Crystal record: SrPbCdO2ICl (Cm)

This crystal was built from CaPbCdO2Cl2 (Cm) by replacing 50% of the Cl by I in an ordered pattern, then replacing Ca by Sr.

We optimised the atoms and lattice with plane-wave r2SCAN in our DFT code, keeping the symmetry. We then ran the hybrid HSE06 (our DFT code) on the result. For comparison we relaxed it with PBEsol (our DFT code).

Computing times, on virtual CPUs of a shared AMD EPYC server
Method | k-points | One run
r2SCAN (our DFT code) | 7×7×7 | 2.5 min on 1 CPU
PBEsol (our DFT code) | 7×7×7 | 1.9 min on 1 CPU
r2SCAN+rVV10 (our DFT code) | 7×7×7 | 83 s on 1 CPU
MS-B86bl (VASP) | 7×7×7 | not given
HSE06 (our DFT code) | 4×4×4 | 56 s on 2 CPUs
RS-DDH (our DFT code) | 4×4×4 | 58 s on 2 CPUs
One run is the wall time to compute the 7-atom cell from scratch, at fixed geometry with those k-points, plus any analysis of its bands, orbitals and charges, which differs between methods. One run of RS-DDH (our DFT code) leaves out the run for its permittivity.

Spin-orbit coupling is left out of the properties listed below, though the crystal holds I and Pb. The formation energy's elemental references include the I2 molecule.

data_SrPbCdO2ICl
_symmetry_space_group_name_H-M 'Cm'
_symmetry_Int_Tables_number 8
_cell_length_a 12.281
_cell_length_b 4.036
_cell_length_c 8.109
_cell_angle_alpha 90
_cell_angle_beta 121.32
_cell_angle_gamma 90
loop_
_atom_site_label
_atom_site_fract_x
_atom_site_fract_y
_atom_site_fract_z
O1 0.9905 0 0.307
O2 0.6137 0 0.1741
I1 0.3834 0 0.6039
Cl1 0.255 0 0.9633
Sr1 0.9959 0 0.0113
Cd1 0.8003 0 0.2322
Pb1 0.6033 0 0.4468

Sr has 2 I at 3.49 and 3 O at 2.43 Å; Cd has 2 Cl at 2.81, 2 I at 3.32 and 2 O at 2.09 Å; Pb has 3 I at 3.53 to 3.60 and 3 O at 2.28 to 2.38 Å.

Property | r2SCAN | HSE06 | PBEsol
Band gap (eV) | 3.19 | 3.74 | 2.72
Formation energy (eV/atom) | −1.796 | n/a | −1.625
Volume per atom (Å³) | 24.53 | n/a | 23.62
Mean static permittivity | 14.7 | n/a | 15.4
Bulk modulus (GPa) | n/a | n/a | 29
Harmonic-mean electron mass (m_e) | 0.797 | n/a | 0.702

In r2SCAN the gap is indirect; the valence edge is mainly O p, I p and Pb s. MS-B86bl in the program VASP disagrees on the harmonic-mean electron mass, giving 1.015 m_e.

At 0 K, r2SCAN finds no imaginary vibration at the zone centre.